Rb2Co4Zn2O7 (P42/mnm)

The starting structure is that of K2Zn6O7 (P42nm), with the Zn on one of its sites replaced by Co, and K replaced by Rb.

Method
VASP relaxed the atoms and the lattice in PBE+U, with PBE PAW potentials (O, Co, Zn, Rb_sv), a 520 eV cutoff, Gaussian smearing of 0.05 eV, U = 3.32 eV on Co d and 2×2×7 k-points along the computed cell's own vectors. r2SCAN was run once at that geometry, with no U, from the same starting spins. The spins are collinear and spin–orbit coupling is left out, so no moment has an orbital part. An atom's moment is the part within a sphere round it, so the atoms' moments needn't add up to the cell's. In a test, such moments on V to Ni lay typically 0.2 to 0.4 μB from measured ordered moments. In a test, a search of spin orders like the one below ended with antiparallel spins for three in four known antiferromagnets, and with parallel ones for seven in eight ferromagnets.

Computing times, on virtual CPUs of a shared Intel Xeon server
Method | k-points | Work | Runs | Total CPU time
PBE+U (VASP) | 2×2×7 | 1 cell of 30 atoms, relaxed | 7 | 8.7 h
r2SCAN (VASP) | 2×2×7 | 1 cell of 30 atoms, fixed geometry | 1 | 88 min
A total includes any relaxation, mostly from another method's geometry, and further runs for band edges, spin states, other properties or references, whose cells and meshes can differ.

The PBE+U formation energy is against the pure elements, each relaxed by the same method but with no U on Co. It includes the fitted corrections of Wang et al. (2021) that the Materials Project uses: −0.687 eV for each O and −1.638 eV for each Co. In a test on known compounds, such values lay typically 0.05 eV per atom from measured enthalpies, and over 0.18 in one case of ten. It doesn't show whether the crystal is stable against other compounds.

Results
Property | Method and value
Net spin moment of the 30-atom cell | PBE+U gives 0.00 μB, r2SCAN gives 0.00 μB
Formation energy | PBE+U gives −1.429 eV/atom
Volume | PBE+U gives 13.91 Å³ per atom

In PBE+U the state given has antiparallel spins that cancel, and a gap at the computed k-points. Its spins started with sizes of 4 μB on Co. The crystal was first relaxed from a start with parallel spins, and two other patterns of signs were then tried at that geometry. The lower lay 35 meV per atom of Co below the first state, so it was relaxed in its turn and is the one given. The first had parallel spins, with a net moment of 24.00 μB for this cell. An order that wasn't tried may lie lower. The relaxation kept the symmetry of the atoms and their starting spins. Any distortions of under 0.02 Å were then averaged out. The crystal started in the space group P42nm and ended in P42/mnm. That change may belong to this one state at 0 K, and need not be seen in a sample.

Structure
The crystal is tetragonal (P42/mnm). Its 30-atom cell in extended XYZ format, in Å:
30
Lattice="11.0112 0 0 0 11.0112 0 0 0 3.4416" pbc="T T T"
O 0.021 3.513 1.724
O 1.993 5.527 0.003
O 3.513 0.021 1.724
O 9.019 5.484 0.003
O 7.595 3.416 1.724
O 5.506 5.506 0.003
O 2.09 2.09 0.003
O 3.416 7.595 1.724
O 8.921 8.921 0.003
O 10.99 7.498 1.724
O 5.484 9.019 0.003
O 0 0 1.724
O 7.498 10.99 1.724
O 5.527 1.993 0.003
Co 6.48 1.657 1.724
Co 0.974 3.848 0.003
Co 1.657 6.48 1.724
Co 10.037 7.163 0.003
Co 3.848 0.974 0.003
Co 4.532 9.354 1.724
Co 7.163 10.037 0.003
Co 9.354 4.532 1.724
Zn 9.668 9.668 1.724
Zn 6.849 4.162 0.003
Zn 1.344 1.344 1.724
Zn 4.162 6.849 0.003
Rb 3.923 3.923 1.724
Rb 9.428 1.583 0.003
Rb 7.088 7.088 1.724
Rb 1.583 9.428 0.003

Spin moments in μB, in the same order of atoms:
PBE+U: 0.04 −0.04 −0.04 −0.04 0.00 0.00 0.00 0.00 0.00 0.04 0.04 0.00 −0.04 0.04 2.64 2.64 −2.64 2.64 −2.64 2.64 −2.64 −2.64 0.00 0.00 0.00 0.00 0.00 0.00 0.00 0.00
r2SCAN: 0.05 −0.05 −0.05 −0.05 0.00 0.00 0.00 0.00 0.00 0.05 0.05 0.00 −0.05 0.05 2.56 2.56 −2.56 2.56 −2.56 2.56 −2.56 −2.56 0.00 0.00 0.00 0.00 0.00 0.00 0.00 0.00